Relaxed structures: Y2O2Te

Films of Y2O2Te with (100) faces were cut to different thicknesses. Each has the bulk's composition, and bare surfaces. The in-plane lattice was held at the bulk's, and all atoms relaxed.

Y2O2Te (I4/mmm), relaxed in PBEsol (GPAW):
{"group": "I4/mmm", "cell": {"a": 3.882, "c": 12.287}, "sites": [["O", "4d", 0, 0.5, 0.25], ["Te", "2a", 0, 0, 0], ["Y", "4e", 0, 0, 0.3375]]}

The (100) surface of Y2O2Te (I4/mmm), 3.9 Å film, relaxed in PBEsol (GPAW):
10
Lattice="12.2915 0 0 0 3.8821 0 0 0 14.9447" pbc="T T F"
Te 6.146 1.941 5.948
O 2.47 0 6.634
O 9.821 0 6.634
Y 1.798 1.941 7.432
Y 10.494 1.941 7.432
Y 4.348 0 7.512
Y 7.944 0 7.512
O 3.676 1.941 8.311
O 8.616 1.941 8.311
Te 0 0 8.997

The (100) surface of Y2O2Te (I4/mmm), 5.8 Å film, relaxed in PBEsol (GPAW):
15
Lattice="12.2915 0 0 0 3.8821 0 0 0 16.8895" pbc="T T F"
O 2.923 0 6.478
O 9.368 0 6.478
Y 2.087 1.941 6.611
Y 10.204 1.941 6.611
Te 6.146 1.941 6.736
Te 0 0 8.445
Y 4.21 0 8.445
Y 8.081 0 8.445
O 3.07 1.941 8.445
O 9.221 1.941 8.445
Te 6.146 1.941 10.153
Y 2.087 1.941 10.278
Y 10.204 1.941 10.278
O 2.923 0 10.412
O 9.368 0 10.412

The (100) surface of Y2O2Te (I4/mmm), 7.8 Å film, relaxed in PBEsol (GPAW):
20
Lattice="12.2915 0 0 0 3.8821 0 0 0 18.8342" pbc="T T F"
O 3.094 0 6.43
O 9.198 0 6.43
Y 2.193 1.941 6.568
Y 10.098 1.941 6.568
Te 6.146 1.941 7.036
Te 0 0 7.607
Y 4.163 0 8.359
Y 8.129 0 8.359
O 3.023 1.941 8.474
O 9.268 1.941 8.474
O 3.122 0 10.36
O 9.169 0 10.36
Y 1.983 1.941 10.476
Y 10.309 1.941 10.476
Te 6.146 1.941 11.228
Te 0 0 11.798
Y 3.952 0 12.266
Y 8.339 0 12.266
O 3.052 1.941 12.404
O 9.24 1.941 12.404

The (100) surface of Y2O2Te (I4/mmm), 9.7 Å film, relaxed in PBEsol (GPAW):
25
Lattice="12.2915 0 0 0 3.8821 0 0 0 20.7789" pbc="T T F"
O 2.953 0 6.501
O 9.338 0 6.501
Te 6.146 1.941 6.545
Y 2.117 1.941 6.664
Y 10.174 1.941 6.664
Te 0 0 8.318
Y 4.253 0 8.375
Y 8.039 0 8.375
O 3.125 1.941 8.476
O 9.167 1.941 8.476
O 3.116 0 10.389
O 9.175 0 10.389
Y 2.094 1.941 10.389
Te 6.146 1.941 10.389
Y 10.198 1.941 10.389
O 3.125 1.941 12.303
O 9.167 1.941 12.303
Y 4.253 0 12.404
Y 8.039 0 12.404
Te 0 0 12.461
Y 2.117 1.941 14.115
Y 10.174 1.941 14.115
Te 6.146 1.941 14.234
O 2.953 0 14.278
O 9.338 0 14.278
